Relaxed structures: RuCoSi2

Films of RuCoSi2 with (110) faces were cut to different thicknesses. Each has the bulk's composition, and bare surfaces. The in-plane lattice was held at the bulk's, and all atoms relaxed.

The (110) surface of RuCoSi2 (P4/mmm), 4.1 Å film, relaxed in PBEsol (VASP):
8
Lattice="5.5253 0 0 0 4.0659 0 0 0 15.033" pbc="T T F"
Si 1.435 0 6.506
Si 4.091 0 6.506
Ru 0 2.033 6.512
Co 2.763 2.033 6.611
Co 2.763 0 8.422
Ru 0 0 8.521
Si 1.435 2.033 8.527
Si 4.091 2.033 8.527

The (110) surface of RuCoSi2 (P4/mmm), 6.1 Å film, relaxed in PBEsol (VASP):
12
Lattice="5.5253 0 0 0 4.0659 0 0 0 17.066" pbc="T T F"
Si 1.484 0 6.464
Si 4.041 0 6.464
Ru 0 2.033 6.554
Co 2.763 2.033 6.708
Ru 0 0 8.533
Co 2.763 0 8.533
Si 1.407 2.033 8.533
Si 4.118 2.033 8.533
Co 2.763 2.033 10.358
Ru 0 2.033 10.512
Si 1.484 0 10.602
Si 4.041 0 10.602

The (110) surface of RuCoSi2 (P4/mmm), 8.1 Å film, relaxed in PBEsol (VASP):
16
Lattice="5.5253 0 0 0 4.0659 0 0 0 19.099" pbc="T T F"
Si 1.478 0 6.461
Si 4.047 0 6.461
Ru 0 2.033 6.567
Co 2.763 2.033 6.697
Si 1.431 2.033 8.512
Si 4.094 2.033 8.512
Ru 0 0 8.567
Co 2.763 0 8.622
Ru 0 2.033 10.532
Co 2.763 2.033 10.477
Si 1.431 0 10.587
Si 4.094 0 10.587
Co 2.763 0 12.402
Ru 0 0 12.532
Si 1.478 2.033 12.638
Si 4.047 2.033 12.638
